Lu2Rh5B4 (Fmmm)

This crystal was derived from La2Rh5B4 (Fmmm) by replacing La by Lu.

Our DFT code relaxed the cell in r2SCAN, with our DFT code's soft PAW datasets, plane waves to 500 eV, Gaussian smearing of 0.1 eV. That geometry also served for the hybrid HSE06 (our DFT code) and the hybrid HISS+SOC (our DFT code). A copy was also relaxed with PBEsol (our DFT code).

Computing times, on virtual CPUs of a shared AMD EPYC server
Method | k-points | One run
r2SCAN (our DFT code) | 7×7×7 | 1.8 min on 1 CPU
r2SCAN (VASP) | 7×7×7 | not given
PBEsol (our DFT code) | 7×7×7 | 65 s on 1 CPU
MS-PBEl (VASP) | 7×7×7 | not given
HSE06 (our DFT code) | 7×7×7 | 58 s on 8 CPUs
HISS+SOC (our DFT code) | 7×7×7 | 5 min on 16 CPUs
One run is the wall time to compute the 11-atom cell from scratch, at fixed geometry with those k-points, plus any analysis of its bands, orbitals and charges, which differs between methods.

HSE06 tends to make a metal's bands too wide and its moments too large, so a GGA is often nearer to measurement. HISS+SOC tends to make a metal's bands too wide and its moments too large, so a GGA is often nearer to measurement. HISS is a doubly range-separated hybrid on PBE, with exact exchange only at middle range. The density of states is a broadened average over interpolated bands, and can be 20% or more from the value at the Fermi level itself.

data_Lu2Rh5B4
_symmetry_space_group_name_H-M 'Fmmm'
_symmetry_Int_Tables_number 69
_cell_length_a 5.389
_cell_length_b 9.548
_cell_length_c 11.271
_cell_angle_alpha 90
_cell_angle_beta 90
_cell_angle_gamma 90
loop_
_atom_site_label
_atom_site_fract_x
_atom_site_fract_y
_atom_site_fract_z
B1 0 0.153 0.1344
Rh1 0 0 0
Rh2 0.25 0.25 0
Rh3 0.25 0.25 0.25
Lu1 0 0 0.3588

At 0 K, PBEsol finds no imaginary vibration at the zone centre, though the machine-learned potential PET-OMAD-S finds it unstable, with imaginary vibration in a supercell of 44 atoms (down to 32i cm⁻¹).

Property | Method and value
Formation energy (eV/atom) | r2SCAN gives −0.765, PBEsol gives −0.720
Volume per atom (Å³) | r2SCAN gives 13.18, PBEsol gives 12.97
Bulk modulus (GPa) | PBEsol gives 207
Density of states within 0.4 eV of E_F (states/eV per atom) | r2SCAN gives 0.29, HSE06 gives 0.23, PBEsol gives 0.31, HISS+SOC gives 0.22
Shear modulus (GPa) | PBEsol gives 98
Debye temperature from elasticity (K) | PBEsol gives 432

It has no band gap in r2SCAN, and the states at the Fermi level are mainly Rh d and Lu d. It has none in HSE06 or HISS+SOC either.